Relaxed structures: TlHfSe2Cl

Films of TlHfSe2Cl were cut with (001), (010), (100) or (110) faces. Each has the bulk's composition, and bare surfaces. Indices refer to the conventional cell of the ordered crystal (P21/m). The in-plane lattice was held at the bulk's, and all atoms relaxed.

TlHfSe2Cl (P21/m), relaxed in PBEsol:
{"group": "P2_1/m", "cell": {"a": 8.606, "b": 3.781, "c": 8.835, "beta": 106.55}, "sites": [["Cl", "2e", 0.219, 0.25, 0.566], ["Hf", "2e", 0.3214, 0.25, 0.8498], ["Se", "2e", 0.1246, 0.75, 0.8876], ["Se", "2e", 0.4603, 0.25, 0.166], ["Tl", "2e", 0.1862, 0.75, 0.2613]]}

TlHfSe2Cl (P21/m), relaxed in r2SCAN+rVV10:
{"group": "P2_1/m", "cell": {"a": 8.672, "b": 3.816, "c": 8.868, "beta": 109.26}, "sites": [["Cl", "2e", 0.1952, 0.25, 0.5614], ["Hf", "2e", 0.3119, 0.25, 0.8498], ["Se", "2e", 0.119, 0.75, 0.8866], ["Se", "2e", 0.4728, 0.25, 0.1693], ["Tl", "2e", 0.2015, 0.75, 0.2713]]}

The (001) surface of TlHfSe2Cl (P21/m), 8.5 Å film, relaxed in HSE06:
10
Lattice="8.8178 0 0 0 3.8476 0 0 0 20.3504" pbc="T T F"
Cl 0.32 0.962 6.522
Tl 5.375 0.962 8.021
Hf 0.667 0.962 8.846
Se 2.558 2.886 8.756
Se 7.674 2.886 9.317
Se 4.815 0.962 11.034
Hf 3.004 2.886 11.504
Se 1.113 0.962 11.595
Tl 7.114 2.886 12.329
Cl 3.351 2.886 13.829

The (001) surface of TlHfSe2Cl (P21/m), 8.5 Å film, relaxed in PBEsol:
10
Lattice="8.606 0 0 0 3.7813 0 0 0 20.3504" pbc="T T F"
Cl 0.248 0.945 6.55
Tl 5.25 0.945 8.028
Se 2.537 2.836 8.751
Hf 0.647 0.945 8.856
Se 7.444 2.836 9.349
Se 4.745 0.945 11.001
Hf 2.936 2.836 11.494
Se 1.046 0.945 11.6
Tl 6.939 2.836 12.322
Cl 3.335 2.836 13.8

The (001) surface of TlHfSe2Cl (P21/m), 8.5 Å film, relaxed in r2SCAN:
10
Lattice="8.7676 0 0 0 3.8385 0 0 0 20.3504" pbc="T T F"
Cl 0.279 0.96 6.527
Tl 5.342 0.96 8.015
Se 2.543 2.879 8.749
Hf 0.654 0.96 8.848
Se 7.616 2.879 9.326
Se 4.802 0.96 11.025
Hf 2.996 2.879 11.503
Se 1.107 0.96 11.602
Tl 7.076 2.879 12.335
Cl 3.371 2.879 13.824

The (001) surface of TlHfSe2Cl (P21/m), 8.5 Å film, relaxed in r2SCAN+rVV10:
10
Lattice="8.6752 0 0 0 3.8154 0 0 0 20.3504" pbc="T T F"
Cl 0.202 0.954 6.555
Tl 5.315 0.954 7.981
Se 2.523 2.862 8.737
Hf 0.635 0.954 8.866
Se 7.511 2.862 9.366
Se 4.776 0.954 10.984
Hf 2.977 2.862 11.484
Se 1.089 0.954 11.613
Tl 6.972 2.862 12.369
Cl 3.41 2.862 13.796

The (010) surface of TlHfSe2Cl (P21/m), 11.3 Å film, relaxed in HSE06:
30
Lattice="9.0469 0.1365 0 -2.3758 8.4917 0 0 0 22.4529" pbc="T T F"
Cl 0.618 6.383 4.976
Tl 1.428 1.45 6.231
Se 6.277 4.73 6.305
Se 7.585 1.117 6.376
Hf -0.593 5.62 6.828
Tl 4.809 7.061 7.984
Hf 6.873 2.766 8.101
Cl 4.548 2.206 8.235
Se 0.377 3.849 8.315
Se -1.063 7.438 8.47
Se 7.695 1.251 10.182
Se 6.329 4.736 10.223
Cl 2.015 6.458 10.204
Tl 1.94 1.613 10.476
Hf -0.264 5.717 10.496
Hf 6.935 2.911 11.957
Tl 4.731 7.015 11.977
Cl 4.656 2.17 12.249
Se 0.342 3.892 12.23
Se -1.024 7.377 12.271
Se 7.734 1.191 13.983
Se 6.294 4.779 14.138
Cl 2.124 6.422 14.218
Hf -0.202 5.862 14.352
Tl 1.862 1.567 14.469
Hf 7.264 3.008 15.625
Se 0.394 3.899 16.148
Se -0.914 7.511 16.076
Tl 5.243 7.178 16.222
Cl 6.053 2.245 17.477

The (010) surface of TlHfSe2Cl (P21/m), 11.3 Å film, relaxed in PBEsol:
30
Lattice="8.8355 -0.0033 0 -2.4481 8.2505 0 0 0 22.4529" pbc="T T F"
Cl 0.48 6.366 5.056
Se 7.376 0.875 6.446
Tl 1.423 1.396 6.386
Se 6.021 4.437 6.369
Hf -0.66 5.498 6.891
Tl 4.583 6.646 8.089
Hf 6.664 2.517 8.157
Cl 4.349 1.932 8.299
Se 0.352 3.749 8.367
Se -1.203 7.283 8.53
Se 7.529 1.01 10.196
Se 6.059 4.463 10.237
Cl 1.888 6.44 10.214
Tl 1.895 1.597 10.471
Hf -0.337 5.582 10.513
Hf 6.724 2.666 11.94
Tl 4.492 6.65 11.982
Cl 4.499 1.807 12.239
Se 0.328 3.784 12.216
Se -1.142 7.237 12.257
Se 7.59 0.964 13.923
Se 6.035 4.498 14.086
Cl 2.039 6.315 14.153
Hf -0.277 5.731 14.295
Tl 1.804 1.601 14.364
Hf 7.047 2.749 15.562
Se -0.989 7.373 16.007
Se 0.366 3.81 16.084
Tl 4.965 6.851 16.067
Cl 5.908 1.882 17.396

The (010) surface of TlHfSe2Cl (P21/m), 11.3 Å film, relaxed in r2SCAN:
30
Lattice="8.9808 -0.0586 0 -2.54 8.3918 0 0 0 22.4529" pbc="T T F"
Cl 0.471 6.433 5
Tl 1.432 1.435 6.269
Se 6.126 4.443 6.306
Se 7.508 0.857 6.385
Hf -0.71 5.589 6.834
Tl 4.583 6.715 8.017
Hf 6.77 2.496 8.096
Cl 4.449 1.882 8.243
Se 0.314 3.842 8.309
Se -1.239 7.383 8.48
Se 7.614 1 10.177
Se 6.164 4.452 10.234
Cl 1.857 6.537 10.213
Tl 1.932 1.627 10.449
Hf -0.391 5.69 10.503
Hf 6.832 2.643 11.95
Tl 4.509 6.707 12.004
Cl 4.584 1.796 12.24
Se 0.277 3.881 12.219
Se -1.173 7.333 12.276
Se 7.679 0.95 13.973
Se 6.126 4.491 14.144
Cl 1.991 6.451 14.21
Tl 1.858 1.618 14.435
Hf -0.33 5.837 14.357
Hf 7.151 2.744 15.619
Se 0.315 3.89 16.147
Se -1.067 7.476 16.068
Tl 5.008 6.899 16.184
Cl 5.97 1.9 17.453

The (010) surface of TlHfSe2Cl (P21/m), 11.3 Å film, relaxed in r2SCAN+rVV10:
30
Lattice="8.8641 -0.2188 0 -2.6577 8.2541 0 0 0 22.4529" pbc="T T F"
Cl 0.404 6.492 5.081
Tl 1.476 1.446 6.31
Se 5.98 4.18 6.307
Se 7.434 0.634 6.399
Hf -0.781 5.548 6.862
Tl 4.352 6.373 8.027
Hf 6.665 2.258 8.104
Cl 4.357 1.59 8.242
Se 0.285 3.822 8.333
Se -1.398 7.3 8.511
Se 7.528 0.778 10.176
Se 5.975 4.182 10.227
Cl 1.713 6.566 10.217
Tl 1.91 1.652 10.451
Hf -0.494 5.635 10.51
Hf 6.701 2.401 11.943
Tl 4.297 6.384 12.002
Cl 4.494 1.47 12.236
Se 0.231 3.853 12.226
Se -1.322 7.257 12.277
Se 7.605 0.735 13.942
Se 5.921 4.213 14.12
Cl 1.849 6.445 14.211
Hf -0.458 5.777 14.349
Tl 1.855 1.662 14.426
Hf 6.987 2.488 15.591
Se 0.227 3.855 16.146
Tl 4.73 6.59 16.143
Se -1.227 7.401 16.054
Cl 5.802 1.543 17.372

The (100) surface of TlHfSe2Cl (P21/m), 8.2 Å film, relaxed in HSE06:
10
Lattice="3.8476 0 0 0 9.0482 0 0 0 19.193" pbc="T T F"
Se 2.886 7.535 6.418
Tl 2.886 1.577 7.193
Cl 0.962 4.466 7.531
Hf 0.962 6.832 8.018
Se 0.962 0.232 9.234
Se 2.886 6.312 9.959
Hf 2.886 8.761 11.175
Cl 2.886 2.078 11.662
Tl 0.962 4.967 12
Se 0.962 8.058 12.775

The (100) surface of TlHfSe2Cl (P21/m), 8.2 Å film, relaxed in PBEsol:
10
Lattice="3.7813 0 0 0 8.8355 0 0 0 19.193" pbc="T T F"
Se 2.836 7.346 6.427
Tl 2.836 1.587 7.221
Cl 0.945 4.285 7.576
Hf 0.945 6.658 8.039
Se 0.945 0.262 9.221
Se 2.836 6.129 9.972
Hf 2.836 8.568 11.154
Cl 2.836 2.105 11.617
Tl 0.945 4.803 11.972
Se 0.945 7.88 12.766

The (100) surface of TlHfSe2Cl (P21/m), 8.2 Å film, relaxed in r2SCAN:
10
Lattice="3.8385 0 0 0 8.9808 0 0 0 19.193" pbc="T T F"
Se 2.879 7.386 6.429
Tl 2.879 1.587 7.167
Cl 0.96 4.336 7.644
Hf 0.96 6.734 8.042
Se 0.96 0.232 9.193
Se 2.879 6.264 10
Hf 2.879 8.742 11.151
Cl 2.879 2.159 11.549
Tl 0.96 4.908 12.026
Se 0.96 8.09 12.764

The (100) surface of TlHfSe2Cl (P21/m), 8.2 Å film, relaxed in r2SCAN+rVV10:
10
Lattice="3.8154 0 0 0 8.8706 0 0 0 19.193" pbc="T T F"
Se 2.862 7.174 6.448
Tl 2.862 1.547 7.112
Cl 0.954 4.162 7.815
Hf 0.954 6.583 8.085
Se 0.954 0.226 9.134
Se 2.862 6.19 10.059
Hf 2.862 8.703 11.108
Cl 2.862 2.254 11.378
Tl 0.954 4.869 12.081
Se 0.954 8.113 12.745
